Orthorhombic Zr2TiNbC2Si2 from first principles

Zr2TiNbC2Si2 was derived from ZrTiCSi (Pmm2; itself made from TiSi by substitution) by making a 1 + 1 superlattice of Ti and Nb (100) planes (on the ordered crystal's own axes).

Structure relaxed by r2SCAN in the program VASP. Also run on that structure: PBE+SOC (GPAW). Relaxed separately: PBEsol (VASP) and the machine-learned potential PET-MAD-S 1.6.

Computing times, on virtual CPUs of a shared server
Method | k-points | One run
r2SCAN (VASP) | 11×6×5 | not given
r2SCAN (GPAW) | 11×6×5 | 3.8 min on 8 CPUs
PBEsol (VASP) | 11×6×5 | not given
PBE+SOC (GPAW) | 11×6×5 | 2.7 min on 4 CPUs
TPSS (Quantum ESPRESSO) | 11×6×5 | not given
PET-MAD-S 1.6 | n/a | under 1 s on 1 CPU
One run is the wall time to compute the 8-atom cell from scratch, at fixed geometry with those k-points, plus any analysis of its bands, orbitals and charges, which differs between methods.

The density of states is a broadened average over interpolated bands, and can be 20% or more from the value at the Fermi level itself. The formation energy's elemental references include diamond-cubic C.

The crystal is orthorhombic (Pmm2). Its primitive cell in POSCAR format:
Zr2TiNbC2Si2
1.0
0 0 3.1279
5.9705 0 0
0 6.599 0
C Si Nb Ti Zr
2 2 1 1 2
Direct
0.5 0.7528 0.8644
0.5 0.2472 0.8644
0 0.2048 0.338
0 0.7952 0.338
0.5 0 0.6284
0 0 0.9728
0 0.5 0.0079
0.5 0.5 0.58

Formation energy (eV/atom): r2SCAN gives −0.353, PBEsol gives −0.329, PET-MAD-S 1.6 gives −0.349
Volume per atom (Å³): r2SCAN gives 15.40, PBEsol gives 14.99, PET-MAD-S 1.6 gives 15.39
Density of states within 0.4 eV of E_F (states/eV per atom): r2SCAN gives 0.50, PBEsol gives 0.55, PBE+SOC gives 0.56

It has no band gap in r2SCAN.

At 0 K, PET-MAD-S 1.6 finds it unstable, with imaginary vibration at the zone centre (down to 27i cm⁻¹).